Relaxed structures: Al2CO

In Al2CO, one O atom in 8 was replaced by N, F or S. All runs used one cell of 32 atoms, in which the atoms and the lattice relaxed.

Al2CO (I-42d), relaxed in TM (VASP):
{"group": "I-42d", "cell": {"a": 4.402, "c": 9.177}, "sites": [["Al", "8d", 0.2404, 0.75, 0.125], ["C", "4a", 0, 0, 0], ["O", "4b", 0, 0, 0.5]]}

N substituting for O in Al2CO (I-42d), 1 in 8, relaxed in r2SCAN (VASP):
{"group": "I-4", "cell": {"a": 6.264, "c": 18.228}, "sites": [["Al", "8g", 0.0014, 0.7549, 0.6877], ["Al", "8g", 0.0031, 0.2549, 0.4373], ["Al", "8g", 0.0053, 0.7537, 0.1869], ["Al", "8g", 0.0081, 0.247, 0.9396], ["C", "4e", 0, 0, 0.249], ["C", "4f", 0, 0.5, 0.5001], ["C", "8g", 0.2463, 0.7521, 0.6256], ["N", "2a", 0, 0, 0], ["O", "2b", 0, 0, 0.5], ["O", "2c", 0, 0.5, 0.25], ["O", "2d", 0, 0.5, 0.75], ["O", "8g", 0.2491, 0.7497, 0.374]]}

N substituting for O in Al2CO (I-42d), 1 in 8, relaxed in PBEsol (VASP):
{"group": "I-4", "cell": {"a": 6.276, "c": 18.282}, "sites": [["Al", "8g", 0.0009, 0.7546, 0.6877], ["Al", "8g", 0.0027, 0.2545, 0.4374], ["Al", "8g", 0.005, 0.7532, 0.1868], ["Al", "8g", 0.0075, 0.2465, 0.9395], ["C", "4e", 0, 0, 0.249], ["C", "4f", 0, 0.5, 0.5003], ["C", "8g", 0.2461, 0.7521, 0.6256], ["N", "2a", 0, 0, 0], ["O", "2b", 0, 0, 0.5], ["O", "2c", 0, 0.5, 0.25], ["O", "2d", 0, 0.5, 0.75], ["O", "8g", 0.2494, 0.7496, 0.3741]]}

N substituting for O in Al2CO (I-42d), 1 in 8, relaxed in TM (VASP):
{"group": "I-4", "cell": {"a": 6.253, "c": 18.239}, "sites": [["Al", "8g", 0.0009, 0.7546, 0.6878], ["Al", "8g", 0.0027, 0.2546, 0.4373], ["Al", "8g", 0.0051, 0.7531, 0.1868], ["Al", "8g", 0.0075, 0.2467, 0.9394], ["C", "4e", 0, 0, 0.2489], ["C", "4f", 0, 0.5, 0.5002], ["C", "8g", 0.246, 0.7521, 0.6256], ["N", "2a", 0, 0, 0], ["O", "2b", 0, 0, 0.5], ["O", "2c", 0, 0.5, 0.25], ["O", "2d", 0, 0.5, 0.75], ["O", "8g", 0.2495, 0.7497, 0.3742]]}

F substituting for O in Al2CO (I-42d), 1 in 8, spin-polarized, relaxed in r2SCAN (VASP):
{"group": "I-4", "cell": {"a": 6.264, "c": 18.458}, "sites": [["Al", "8g", 0.0032, 0.2751, 0.9304], ["Al", "8g", 0.0049, 0.2549, 0.4378], ["Al", "8g", 0.0049, 0.7539, 0.1876], ["Al", "8g", 0.0073, 0.7573, 0.6888], ["C", "4e", 0, 0, 0.2488], ["C", "4f", 0, 0.5, 0.5002], ["C", "8g", 0.2456, 0.2505, 0.3743], ["F", "2a", 0, 0, 0], ["O", "2b", 0, 0, 0.5], ["O", "2c", 0, 0.5, 0.25], ["O", "2d", 0, 0.5, 0.75], ["O", "8g", 0.2483, 0.2484, 0.6257]]}

F substituting for O in Al2CO (I-42d), 1 in 8, spin-polarized, relaxed in PBEsol (VASP):
{"group": "I-4", "cell": {"a": 6.274, "c": 18.527}, "sites": [["Al", "8g", 0.0031, 0.274, 0.9305], ["Al", "8g", 0.0043, 0.2542, 0.4378], ["Al", "8g", 0.0045, 0.7533, 0.1875], ["Al", "8g", 0.0068, 0.7571, 0.6889], ["C", "4e", 0, 0, 0.2486], ["C", "4f", 0, 0.5, 0.5001], ["C", "8g", 0.2453, 0.2502, 0.3743], ["F", "2a", 0, 0, 0], ["O", "2b", 0, 0, 0.5], ["O", "2c", 0, 0.5, 0.25], ["O", "2d", 0, 0.5, 0.75], ["O", "8g", 0.2482, 0.2482, 0.6258]]}

S substituting for O in Al2CO (I-42d), 1 in 8, relaxed in r2SCAN (VASP):
{"group": "I-4", "cell": {"a": 6.353, "c": 18.443}, "sites": [["Al", "8g", 0.0033, 0.7628, 0.6909], ["Al", "8g", 0.0056, 0.2552, 0.4385], ["Al", "8g", 0.0064, 0.2805, 0.9285], ["Al", "8g", 0.0081, 0.7529, 0.1866], ["C", "4e", 0, 0, 0.2456], ["C", "4f", 0, 0.5, 0.5009], ["C", "8g", 0.2401, 0.2419, 0.3725], ["O", "2b", 0, 0, 0.5], ["O", "2c", 0, 0.5, 0.25], ["O", "2d", 0, 0.5, 0.75], ["O", "8g", 0.2471, 0.2483, 0.6279], ["S", "2a", 0, 0, 0]]}

S substituting for O in Al2CO (I-42d), 1 in 8, relaxed in PBEsol (VASP):
{"group": "I-4", "cell": {"a": 6.364, "c": 18.491}, "sites": [["Al", "8g", 0.0027, 0.7627, 0.691], ["Al", "8g", 0.0049, 0.2547, 0.4386], ["Al", "8g", 0.0059, 0.2804, 0.9283], ["Al", "8g", 0.0077, 0.7522, 0.1865], ["C", "4e", 0, 0, 0.2452], ["C", "4f", 0, 0.5, 0.5008], ["C", "8g", 0.2396, 0.2415, 0.3725], ["O", "2b", 0, 0, 0.5], ["O", "2c", 0, 0.5, 0.25], ["O", "2d", 0, 0.5, 0.75], ["O", "8g", 0.2473, 0.2479, 0.6279], ["S", "2a", 0, 0, 0]]}

S substituting for O in Al2CO (I-42d), 1 in 8, relaxed in TM (VASP):
{"group": "I-4", "cell": {"a": 6.343, "c": 18.431}, "sites": [["Al", "8g", 0.0026, 0.7627, 0.6911], ["Al", "8g", 0.0045, 0.2546, 0.4386], ["Al", "8g", 0.0063, 0.2808, 0.9283], ["Al", "8g", 0.0079, 0.7521, 0.1864], ["C", "4e", 0, 0, 0.2451], ["C", "4f", 0, 0.5, 0.5007], ["C", "8g", 0.2391, 0.2413, 0.3725], ["O", "2b", 0, 0, 0.5], ["O", "2c", 0, 0.5, 0.25], ["O", "2d", 0, 0.5, 0.75], ["O", "8g", 0.2473, 0.2478, 0.6279], ["S", "2a", 0, 0, 0]]}
